Relaxed structures: TiSn3S7Se

In TiSn3S7Se, one S atom in 14 (site 3 of 3) was replaced by Cl, As or I. All runs used one cell of 24 atoms, in which the atoms and the lattice relaxed.

TiSn3S7Se (R3m), relaxed in LDA (SIESTA):
{"group": "R3m", "cell": {"a": 7.391, "c": 17.035}, "sites": [["S", "3a", 0, 0, 0.1215], ["S", "9b", 0.0155, 0.5078, 0.1192], ["S", "9b", 0.1725, 0.3451, 0.9635], ["Se", "3a", 0, 0, 0.6373], ["Sn", "9b", 0.0012, 0.5006, 0.8741], ["Ti", "3a", 0, 0, 0.3709]]}

Cl substituting for S (site 3 of 3) in TiSn3S7Se (R3m), 1 in 14, relaxed in r2SCAN (VASP):
{"group": "R3m", "cell": {"a": 7.484, "c": 35.038}, "sites": [["Cl", "3a", 0, 0, 0.0594], ["S", "3a", 0, 0, 0.5619], ["S", "9b", 0.019, 0.5095, 0.3136], ["S", "9b", 0.0231, 0.5116, 0.8117], ["S", "9b", 0.1769, 0.3538, 0.8936], ["S", "9b", 0.178, 0.3559, 0.3947], ["Se", "3a", 0, 0, 0.3162], ["Se", "3a", 0, 0, 0.8197], ["Sn", "9b", 0.0123, 0.5062, 0.439], ["Sn", "9b", 0.168, 0.336, 0.2704], ["Ti", "3a", 0, 0, 0.1889], ["Ti", "3a", 0, 0, 0.6852]]}

Cl substituting for S (site 3 of 3) in TiSn3S7Se (R3m), 1 in 14, relaxed in PBEsol (GPAW):
{"group": "R3m", "cell": {"a": 7.421, "c": 34.528}, "sites": [["Cl", "3a", 0, 0, 0.9412], ["S", "3a", 0, 0, 0.4391], ["S", "9b", 0.0166, 0.5083, 0.4404], ["S", "9b", 0.0202, 0.5101, 0.9395], ["S", "9b", 0.1743, 0.3485, 0.0191], ["S", "9b", 0.1768, 0.3536, 0.5209], ["Se", "3a", 0, 0, 0.179], ["Se", "3a", 0, 0, 0.6825], ["Sn", "9b", 0.0024, 0.5012, 0.063], ["Sn", "9b", 0.1729, 0.3457, 0.8943], ["Ti", "3a", 0, 0, 0.3154], ["Ti", "3a", 0, 0, 0.811]]}

Cl substituting for S (site 3 of 3) in TiSn3S7Se (R3m), 1 in 14, relaxed in LDA (SIESTA):
{"group": "R3m", "cell": {"a": 7.412, "c": 34.227}, "sites": [["Cl", "3a", 0, 0, 0.0577], ["S", "3a", 0, 0, 0.5598], ["S", "9b", 0.0125, 0.5062, 0.315], ["S", "9b", 0.0179, 0.509, 0.8133], ["S", "9b", 0.1739, 0.3477, 0.8923], ["S", "9b", 0.1757, 0.3514, 0.393], ["Se", "3a", 0, 0, 0.3187], ["Se", "3a", 0, 0, 0.8218], ["Sn", "9b", 0.0116, 0.5058, 0.4389], ["Sn", "9b", 0.168, 0.336, 0.2704], ["Ti", "3a", 0, 0, 0.1891], ["Ti", "3a", 0, 0, 0.6844]]}

As substituting for S (site 3 of 3) in TiSn3S7Se (R3m), 1 in 14, relaxed in r2SCAN (VASP):
{"group": "R3m", "cell": {"a": 7.539, "c": 34.635}, "sites": [["As", "3a", 0, 0, 0.0579], ["S", "3a", 0, 0, 0.5623], ["S", "9b", 0.0216, 0.5108, 0.8149], ["S", "9b", 0.0231, 0.5115, 0.3137], ["S", "9b", 0.1766, 0.3532, 0.3934], ["S", "9b", 0.1777, 0.3555, 0.8947], ["Se", "3a", 0, 0, 0.3162], ["Se", "3a", 0, 0, 0.815], ["Sn", "9b", 0.1678, 0.3356, 0.77], ["Sn", "9b", 0.168, 0.3361, 0.2707], ["Ti", "3a", 0, 0, 0.1867], ["Ti", "3a", 0, 0, 0.69]]}

As substituting for S (site 3 of 3) in TiSn3S7Se (R3m), 1 in 14, relaxed in PBEsol (GPAW):
{"group": "R3m", "cell": {"a": 7.467, "c": 34.034}, "sites": [["As", "3a", 0, 0, 0.0548], ["S", "3a", 0, 0, 0.5614], ["S", "9b", 0.0176, 0.5088, 0.8157], ["S", "9b", 0.0201, 0.51, 0.3147], ["S", "9b", 0.1739, 0.3478, 0.3924], ["S", "9b", 0.1761, 0.3522, 0.8941], ["Se", "3a", 0, 0, 0.3179], ["Se", "3a", 0, 0, 0.8158], ["Sn", "9b", 0.1677, 0.3354, 0.2709], ["Sn", "9b", 0.169, 0.338, 0.7698], ["Ti", "3a", 0, 0, 0.1866], ["Ti", "3a", 0, 0, 0.6907]]}

As substituting for S (site 3 of 3) in TiSn3S7Se (R3m), 1 in 14, relaxed in LDA (SIESTA):
{"group": "R3m", "cell": {"a": 7.455, "c": 33.784}, "sites": [["As", "3a", 0, 0, 0.0536], ["S", "3a", 0, 0, 0.5601], ["S", "9b", 0.015, 0.5075, 0.8165], ["S", "9b", 0.0187, 0.5093, 0.3154], ["S", "9b", 0.1728, 0.3455, 0.3917], ["S", "9b", 0.175, 0.3499, 0.8934], ["Se", "3a", 0, 0, 0.3189], ["Se", "3a", 0, 0, 0.8168], ["Sn", "9b", 0.1678, 0.3355, 0.2708], ["Sn", "9b", 0.1697, 0.3395, 0.7699], ["Ti", "3a", 0, 0, 0.1865], ["Ti", "3a", 0, 0, 0.6911]]}

I substituting for S (site 3 of 3) in TiSn3S7Se (R3m), 1 in 14, relaxed in r2SCAN (VASP):
{"group": "R3m", "cell": {"a": 7.56, "c": 35.179}, "sites": [["I", "3a", 0, 0, 0.0511], ["S", "3a", 0, 0, 0.5617], ["S", "9b", 0.025, 0.5125, 0.8128], ["S", "9b", 0.026, 0.513, 0.3128], ["S", "9b", 0.1783, 0.3565, 0.8939], ["S", "9b", 0.1799, 0.3597, 0.3957], ["Se", "3a", 0, 0, 0.3154], ["Se", "3a", 0, 0, 0.8205], ["Sn", "9b", 0.0136, 0.5068, 0.4401], ["Sn", "9b", 0.1681, 0.3362, 0.2699], ["Ti", "3a", 0, 0, 0.1887], ["Ti", "3a", 0, 0, 0.6867]]}

I substituting for S (site 3 of 3) in TiSn3S7Se (R3m), 1 in 14, relaxed in PBEsol (GPAW):
{"group": "R3m", "cell": {"a": 7.494, "c": 34.662}, "sites": [["I", "3a", 0, 0, 0.0501], ["S", "3a", 0, 0, 0.5607], ["S", "9b", 0.0219, 0.511, 0.8136], ["S", "9b", 0.0228, 0.5114, 0.3135], ["S", "9b", 0.1764, 0.3528, 0.8932], ["S", "9b", 0.1784, 0.3567, 0.3949], ["Se", "3a", 0, 0, 0.3166], ["Se", "3a", 0, 0, 0.8218], ["Sn", "9b", 0.0135, 0.5067, 0.4401], ["Sn", "9b", 0.168, 0.3359, 0.2699], ["Ti", "3a", 0, 0, 0.1886], ["Ti", "3a", 0, 0, 0.6866]]}

I substituting for S (site 3 of 3) in TiSn3S7Se (R3m), 1 in 14, relaxed in LDA (SIESTA):
{"group": "R3m", "cell": {"a": 7.491, "c": 34.377}, "sites": [["I", "3a", 0, 0, 0.9505], ["S", "3a", 0, 0, 0.4405], ["S", "9b", 0.0177, 0.5088, 0.4408], ["S", "9b", 0.0214, 0.5107, 0.9392], ["S", "9b", 0.1765, 0.353, 0.5189], ["S", "9b", 0.1773, 0.3546, 0.0192], ["Se", "3a", 0, 0, 0.1773], ["Se", "3a", 0, 0, 0.6824], ["Sn", "9b", 0.0028, 0.5014, 0.0636], ["Sn", "9b", 0.1732, 0.3464, 0.8932], ["Ti", "3a", 0, 0, 0.3134], ["Ti", "3a", 0, 0, 0.8113]]}
